Relaxed structures: ZnC

One point defect at a time was put into ZnC: C vacancy; Zn vacancy. The perfect cell has 36 atoms. Its lattice was held, and the atoms relaxed.

ZnC (P-3m1), relaxed in r2SCAN+D3(BJ):
{"group": "P-3m1", "cell": {"a": 2.473, "c": 9.653}, "sites": [["C", "2d", "1/3", "2/3", 0.5], ["Zn", "2d", "1/3", "2/3", 0.8667]]}

ZnC (P-3m1), relaxed in rVV10:
{"group": "P-3m1", "cell": {"a": 2.501, "c": 9.95}, "sites": [["C", "2d", "1/3", "2/3", 0.5], ["Zn", "2d", "1/3", "2/3", 0.8534]]}

ZnC (P-3m1), relaxed in r2SCAN+rVV10:
{"group": "P-3m1", "cell": {"a": 2.474, "c": 9.678}, "sites": [["C", "2d", "1/3", "2/3", 0.5], ["Zn", "2d", "1/3", "2/3", 0.1335]]}

A neutral C vacancy in ZnC (P-3m1), 36-atom cell, relaxed in r2SCAN+D3(BJ):
35
Lattice="-3.71 6.4259 0 -3.71 -6.4259 0 0 4.2839 9.6527" pbc="T T T"
Zn -1.219 -0.981 1.049
Zn -6.195 -0.984 1.074
Zn -4.922 -3.175 1.309
Zn -2.493 -3.174 1.31
Zn -3.706 -0.965 1.448
Zn -3.707 3.267 1.368
Zn -5.037 1.138 1.713
Zn -2.375 1.137 1.725
Zn -3.709 -4.642 3.108
C -6.052 0.952 4.295
C -1.369 0.952 4.293
C -3.711 5.28 4.592
C -4.973 5.98 4.556
C -2.448 5.98 4.557
C -4.932 1.684 4.738
C -2.489 1.684 4.737
C -4.947 -1.166 4.789
C -2.474 -1.166 4.787
C -3.71 -0.458 4.824
C -4.944 3.127 4.822
C -2.477 3.127 4.822
C -3.71 3.855 4.758
C -3.71 0.964 4.873
C -6.187 3.835 4.939
C -1.234 3.835 4.939
C -3.71 -3.23 5.301
Zn -3.71 8.794 7.172
Zn -4.97 2.59 8.148
Zn -2.455 2.589 8.146
Zn -3.713 4.747 8.242
Zn -3.711 0.439 8.285
Zn -6.206 4.698 8.487
Zn -1.218 4.698 8.454
Zn -4.941 6.922 8.53
Zn -2.48 6.92 8.526

A neutral C vacancy in ZnC (P-3m1), 36-atom cell, relaxed in rVV10:
35
Lattice="-3.7521 6.4989 0 -3.7521 -6.4989 0 0 4.3326 9.9497" pbc="T T T"
Zn -6.254 -1.021 0.994
Zn -1.245 -1.02 1.007
Zn -4.979 -3.258 1.406
Zn -2.521 -3.256 1.411
Zn -3.75 3.265 1.424
Zn -3.751 -1.018 1.565
Zn -5.112 1.097 1.868
Zn -2.389 1.098 1.881
Zn -3.752 -4.7 3.304
C -6.111 0.935 4.47
C -1.396 0.935 4.467
C -5.031 6.028 4.722
C -2.476 6.028 4.723
C -3.754 5.32 4.75
C -5.004 -1.193 4.939
C -2.503 -1.192 4.94
C -4.984 1.686 4.896
C -2.523 1.686 4.894
C -3.754 3.88 4.905
C -3.754 -0.478 4.98
C -3.754 0.96 5.032
C -4.999 3.146 4.968
C -2.508 3.146 4.967
C -6.255 3.869 5.067
C -1.252 3.869 5.066
C -3.754 -3.271 5.379
Zn -3.754 8.7 7.14
Zn -5.039 2.716 8.226
Zn -2.459 2.718 8.235
Zn -3.75 4.905 8.416
Zn -3.751 0.555 8.629
Zn -6.268 4.835 8.784
Zn -1.235 4.837 8.802
Zn -4.996 7.115 8.826
Zn -2.506 7.117 8.822

A neutral C vacancy in ZnC (P-3m1), 36-atom cell, relaxed in r2SCAN+rVV10:
35
Lattice="-3.7117 6.4289 0 -3.7117 -6.4289 0 0 4.2859 9.6777" pbc="T T T"
Zn -6.192 -0.978 1.04
Zn -1.226 -0.978 1.041
Zn -4.926 -3.174 1.316
Zn -2.493 -3.172 1.319
Zn -3.708 3.252 1.373
Zn -3.709 -0.948 1.476
Zn -5.057 1.139 1.866
Zn -2.361 1.139 1.882
Zn -3.71 -4.596 3.161
C -6.046 0.932 4.271
C -1.382 0.931 4.264
C -4.978 5.962 4.537
C -2.448 5.962 4.539
C -3.713 5.264 4.574
C -4.932 1.665 4.737
C -2.495 1.665 4.733
C -4.951 -1.185 4.78
C -2.475 -1.185 4.78
C -3.713 -0.478 4.823
C -4.946 3.109 4.818
C -2.481 3.109 4.816
C -3.713 3.838 4.751
C -3.713 0.944 4.883
C -6.19 3.819 4.929
C -1.236 3.819 4.927
C -3.713 -3.253 5.277
Zn -3.713 8.775 7.141
Zn -4.97 2.625 8.136
Zn -2.451 2.626 8.143
Zn -3.711 0.478 8.337
Zn -3.711 4.783 8.299
Zn -6.206 4.732 8.512
Zn -1.217 4.733 8.518
Zn -4.942 6.965 8.577
Zn -2.48 6.966 8.573

A neutral Zn vacancy in ZnC (P-3m1), 36-atom cell, relaxed in r2SCAN+D3(BJ):
{"group": "R3m", "cell": {"a": 7.42, "c": 28.958}, "sites": [["C", "3a", 0, 0, 0.2779], ["C", "3a", 0, 0, 0.6114], ["C", "3a", 0, 0, 0.9447], ["C", "9b", 0.111, 0.2221, 0.6114], ["C", "9b", 0.1111, 0.5555, 0.6113], ["C", "9b", 0.1111, 0.5555, 0.9446], ["C", "18c", 0, 0.3333, 0.6113], ["Zn", "3a", 0, 0, 0.0651], ["Zn", "3a", 0, 0, 0.3959], ["Zn", "9b", 0.1106, 0.2211, 0.8244], ["Zn", "9b", 0.1107, 0.5554, 0.1525], ["Zn", "9b", 0.1108, 0.2215, 0.1592], ["Zn", "18c", 0.0001, 0.3255, 0.7327]]}

A neutral Zn vacancy in ZnC (P-3m1), 36-atom cell, relaxed in rVV10:
{"group": "R3m", "cell": {"a": 7.504, "c": 29.849}, "sites": [["C", "3a", 0, 0, 0.2783], ["C", "3a", 0, 0, 0.6114], ["C", "3a", 0, 0, 0.9447], ["C", "9b", 0.111, 0.2221, 0.9448], ["C", "9b", 0.111, 0.5555, 0.278], ["C", "9b", 0.1111, 0.2222, 0.2782], ["C", "18c", 0, 0.3333, 0.9448], ["Zn", "3a", 0, 0, 0.4042], ["Zn", "3a", 0, 0, 0.7224], ["Zn", "9b", 0.1098, 0.5549, 0.4833], ["Zn", "9b", 0.1104, 0.5552, 0.1615], ["Zn", "9b", 0.1107, 0.2215, 0.162], ["Zn", "18c", 0.0002, 0.3238, 0.0639]]}

A neutral Zn vacancy in ZnC (P-3m1), 36-atom cell, relaxed in r2SCAN+rVV10:
{"group": "R3m", "cell": {"a": 7.423, "c": 29.033}, "sites": [["C", "3a", 0, 0, 0.0553], ["C", "3a", 0, 0, 0.3887], ["C", "3a", 0, 0, 0.7219], ["C", "9b", 0.2221, 0.111, 0.0553], ["C", "9b", 0.2222, 0.4444, 0.3887], ["C", "9b", 0.2222, 0.4444, 0.0554], ["C", "18c", 0.0001, 0.3334, 0.722], ["Zn", "3a", 0, 0, 0.271], ["Zn", "3a", 0, 0, 0.6012], ["Zn", "9b", 0.2211, 0.1106, 0.8419], ["Zn", "9b", 0.2216, 0.1108, 0.5075], ["Zn", "9b", 0.222, 0.444, 0.8478], ["Zn", "18c", 0.0079, 0.3412, 0.6006]]}
